Cubic Cs2NaScH6 from first principles

Cs2NaScH6 was derived from Cs2NaInH6 (Fm-3m) by replacing In by Sc.

Method
The geometry is from r2SCAN (our DFT code, 500 eV cutoff) under symmetry constraints. Single-point runs followed with the hybrid HSE06 (our DFT code) and RPA@r2SCAN (VASP). Values from PBEsol (VASP) follow a separate relaxation.

Computing times, on virtual CPUs of a shared AMD EPYC server
Method | k-points | One run
r2SCAN (our DFT code) | 5×5×5 | 16 s on 1 CPU
PBEsol (VASP) | 5×5×5 | not given
r2SCAN+D3(BJ) (our DFT code) | 5×5×5 | 10 s on 1 CPU
MS-PBEl (VASP) | 5×5×5 | not given
DD-RSH-CAM (VASP) | 3×3×3 | not given
HSE06 (our DFT code) | 3×3×3 | 22 s on 1 CPU
RPA@r2SCAN (VASP) | n/a | not given
One run is the wall time to compute the 10-atom cell from scratch, at fixed geometry with those k-points, plus any analysis of its bands, orbitals and charges, which differs between methods. One run of DD-RSH-CAM (VASP) leaves out the run for its permittivity. Semilocal runs correct the energies, forces and stresses of HSE06 (our DFT code) for a coarse k-mesh, and a single run's time leaves them out. The RPA's time for a cell covers about twenty starts of its program, on the primitive cell and several k-meshes, which count as one run.

The RPA's numerical error is about 5 meV per atom in a crystal with a clear gap and 15 in one without, or at times three times that, so it doesn't resolve smaller differences. The HSE06 k-mesh is coarse, which can put its gap about 0.05 eV off.

Structure
data_Cs2NaScH6
_symmetry_space_group_name_H-M 'Fm-3m'
_symmetry_Int_Tables_number 225
_cell_length_a 9.003
_cell_length_b 9.003
_cell_length_c 9.003
_cell_angle_alpha 90
_cell_angle_beta 90
_cell_angle_gamma 90
loop_
_atom_site_label
_atom_site_fract_x
_atom_site_fract_y
_atom_site_fract_z
H1 0 0 0.2756
Na1 0 0 0
Sc1 0 0 0.5
Cs1 0.25 0.25 0.25

Na has 6 H at 2.48 Å; Sc has 6 H at 2.02 Å.

Properties
Property | r2SCAN | HSE06 | PBEsol | RPA@r2SCAN
Band gap (eV) | 3.33 | 4.21 | 2.57 | n/a
Formation energy (eV/atom) | −0.387 | n/a | −0.306 | −0.401
Volume per atom (Å³) | 18.24 | n/a | 17.46 | n/a
Mean static permittivity | 8.6 | n/a | 9.7 | n/a
Bulk modulus (GPa) | n/a | n/a | 21 | n/a
Harmonic-mean electron mass (m_e) | 0.966 | 0.737 | 0.833 | n/a
Harmonic-mean hole mass (m_e) | 1.71 | 1.65 | 1.00 | n/a

In r2SCAN the valence edge is mainly H s; the conduction edge is mainly Sc d. The hybrid DD-RSH-CAM in the program VASP disagrees on the band gap, giving 5.94 eV.

Stability
At 0 K, r2SCAN finds no imaginary vibration at the zone centre.